Relaxed structures: HgTe

In HgTe, one Te atom in 27 was replaced by Si or Ge. All runs used one cell of 54 atoms, in which the atoms and the lattice relaxed.

Si substituting for Te in HgTe (F-43m), 1 in 27, relaxed in r2SCAN:
{"group": "F-43m", "cell": {"a": 19.643}, "sites": [["Hg", "4a", 0, 0, 0], ["Hg", "16e", 0.1679, 0.1679, 0.3321], ["Hg", "16e", 0.1773, 0.1773, 0.6773], ["Hg", "24f", 0, 0, 0.3333], ["Hg", "48h", 0.0022, 0.166, 0.834], ["Si", "4d", 0.25, 0.25, 0.75], ["Te", "16e", 0.0835, 0.0835, 0.0835], ["Te", "16e", 0.0838, 0.0838, 0.4162], ["Te", "24g", 0.0821, 0.25, 0.25], ["Te", "48h", 0.0847, 0.0847, 0.7478]]}

Si substituting for Te in HgTe (F-43m), 1 in 27, relaxed in PBEsol:
{"group": "F-43m", "cell": {"a": 19.453}, "sites": [["Hg", "4a", 0, 0, 0], ["Hg", "16e", 0.1676, 0.1676, 0.3324], ["Hg", "16e", 0.1767, 0.1767, 0.6767], ["Hg", "24f", 0, 0, 0.3331], ["Hg", "48h", 0.002, 0.1661, 0.8339], ["Si", "4d", 0.25, 0.25, 0.75], ["Te", "16e", 0.0835, 0.0835, 0.0835], ["Te", "16e", 0.0837, 0.0837, 0.4163], ["Te", "24g", 0.0822, 0.25, 0.25], ["Te", "48h", 0.0848, 0.0848, 0.7478]]}

Si substituting for Te in HgTe (F-43m), 1 in 27, relaxed in r2SCAN+D3(BJ)-ATM:
{"group": "F-43m", "cell": {"a": 19.548}, "sites": [["Hg", "4a", 0, 0, 0], ["Hg", "16e", 0.1679, 0.1679, 0.3321], ["Hg", "16e", 0.1772, 0.1772, 0.6772], ["Hg", "24f", 0, 0, 0.3334], ["Hg", "48h", 0.0023, 0.166, 0.834], ["Si", "4d", 0.25, 0.25, 0.75], ["Te", "16e", 0.0835, 0.0835, 0.0835], ["Te", "16e", 0.0838, 0.0838, 0.4162], ["Te", "24g", 0.082, 0.25, 0.25], ["Te", "48h", 0.0847, 0.0847, 0.7477]]}

Ge substituting for Te in HgTe (F-43m), 1 in 27, spin-polarized, relaxed in r2SCAN:
{"group": "F-43m", "cell": {"a": 19.665}, "sites": [["Ge", "4d", 0.25, 0.25, 0.75], ["Hg", "4a", 0, 0, 0], ["Hg", "16e", 0.1678, 0.1678, 0.3322], ["Hg", "16e", 0.1751, 0.1751, 0.6751], ["Hg", "24f", 0, 0, 0.3335], ["Hg", "48h", 0.0018, 0.166, 0.834], ["Te", "16e", 0.0834, 0.0834, 0.0834], ["Te", "16e", 0.0837, 0.0837, 0.4163], ["Te", "24g", 0.0822, 0.25, 0.25], ["Te", "48h", 0.0843, 0.0843, 0.7483]]}

Ge substituting for Te in HgTe (F-43m), 1 in 27, spin-polarized, relaxed in PBEsol:
{"group": "F-43m", "cell": {"a": 19.475}, "sites": [["Ge", "4d", 0.25, 0.25, 0.75], ["Hg", "4a", 0, 0, 0], ["Hg", "16e", 0.1675, 0.1675, 0.3325], ["Hg", "16e", 0.1745, 0.1745, 0.6745], ["Hg", "24f", 0, 0, 0.3333], ["Hg", "48h", 0.0016, 0.1661, 0.8339], ["Te", "16e", 0.0834, 0.0834, 0.0834], ["Te", "16e", 0.0836, 0.0836, 0.4164], ["Te", "24g", 0.0823, 0.25, 0.25], ["Te", "48h", 0.0844, 0.0844, 0.7484]]}

Ge substituting for Te in HgTe (F-43m), 1 in 27, spin-polarized, relaxed in r2SCAN+D3(BJ)-ATM:
{"group": "F-43m", "cell": {"a": 19.569}, "sites": [["Ge", "4d", 0.25, 0.25, 0.75], ["Hg", "4a", 0, 0, 0], ["Hg", "16e", 0.1678, 0.1678, 0.3322], ["Hg", "16e", 0.175, 0.175, 0.675], ["Hg", "24f", 0, 0, 0.3336], ["Hg", "48h", 0.0018, 0.166, 0.834], ["Te", "16e", 0.0834, 0.0834, 0.0834], ["Te", "16e", 0.0838, 0.0838, 0.4162], ["Te", "24g", 0.0822, 0.25, 0.25], ["Te", "48h", 0.0843, 0.0843, 0.7482]]}
